Relaxed structures: Hf2TiCrN4

In Hf2TiCrN4, every Hf atom was replaced by Zr, Nb or Mo. Each began in the structure of Hf2TiCrN4, and the atoms and the lattice relaxed within its symmetry.

Hf2TiCrN4 (Imma), spin-polarized, relaxed in r2SCAN (VASP):
{"group": "Imma", "cell": {"a": 6.152, "b": 6.2, "c": 8.749}, "sites": [["Cr", "4b", 0, 0, 0.5], ["Hf", "4a", 0, 0, 0], ["Hf", "4d", 0.25, 0.25, 0.75], ["N", "8h", 0, 0.0047, 0.2548], ["N", "8i", 0.2405, 0.25, 0.4975], ["Ti", "4c", 0.25, 0.25, 0.25]]}

Hf2TiCrN4 (Imma), spin-polarized, relaxed in PBEsol (VASP):
{"group": "Imma", "cell": {"a": 6.041, "b": 6.193, "c": 8.634}, "sites": [["Cr", "4b", 0, 0, 0.5], ["Hf", "4a", 0, 0, 0], ["Hf", "4d", 0.25, 0.25, 0.75], ["N", "8h", 0, 0.0074, 0.2532], ["N", "8i", 0.24, 0.25, 0.4959], ["Ti", "4c", 0.25, 0.25, 0.25]]}

Zr2TiCrN4 (Imma), spin-polarized, relaxed in PBEsol (VASP):
{"group": "Imma", "cell": {"a": 6.09, "b": 6.221, "c": 8.699}, "sites": [["Cr", "4b", 0, 0, 0.5], ["N", "8h", 0, 0.0131, 0.2564], ["N", "8i", 0.2342, 0.25, 0.4935], ["Ti", "4c", 0.25, 0.25, 0.25], ["Zr", "4a", 0, 0, 0], ["Zr", "4d", 0.25, 0.25, 0.75]]}

Nb2TiCrN4 (Imma), spin-polarized, unstable to distortion according to a learned potential, relaxed in PBEsol (VASP):
{"group": "Imma", "cell": {"a": 6.011, "b": 6.055, "c": 8.539}, "sites": [["Cr", "4b", 0, 0, 0.5], ["N", "8h", 0, 0.0094, 0.2577], ["N", "8i", 0.235, 0.25, 0.4956], ["Nb", "4a", 0, 0, 0], ["Nb", "4d", 0.25, 0.25, 0.75], ["Ti", "4c", 0.25, 0.25, 0.25]]}

Mo2TiCrN4 (Imma), spin-polarized, unstable to distortion according to a learned potential, relaxed in PBEsol (VASP):
{"group": "Imma", "cell": {"a": 5.942, "b": 6.008, "c": 8.435}, "sites": [["Cr", "4c", 0.25, 0.25, 0.25], ["Mo", "4a", 0, 0, 0], ["Mo", "4d", 0.25, 0.25, 0.75], ["N", "8h", 0, 0.0143, 0.2536], ["N", "8i", 0.242, 0.25, 0.4929], ["Ti", "4b", 0, 0, 0.5]]}

Mo2TiCrN4 (Imma), held on the lattice of Hf2TiCrN4, spin-polarized, relaxed in r2SCAN (VASP):
{"group": "Imma", "cell": {"a": 6.152, "b": 6.2, "c": 8.749}, "sites": [["Cr", "4b", 0, 0, 0.5], ["Mo", "4a", 0, 0, 0], ["Mo", "4d", 0.25, 0.25, 0.75], ["N", "8h", 0, 0.0087, 0.2563], ["N", "8i", 0.2384, 0.25, 0.4964], ["Ti", "4c", 0.25, 0.25, 0.25]]}

Mo2TiCrN4 (Imma), held on the lattice of Hf2TiCrN4, spin-polarized, relaxed in PBEsol (VASP):
{"group": "Imma", "cell": {"a": 6.041, "b": 6.193, "c": 8.634}, "sites": [["Cr", "4b", 0, 0, 0.5], ["Mo", "4a", 0, 0, 0], ["Mo", "4d", 0.25, 0.25, 0.75], ["N", "8h", 0, 0.0077, 0.2563], ["N", "8i", 0.2378, 0.25, 0.4971], ["Ti", "4c", 0.25, 0.25, 0.25]]}
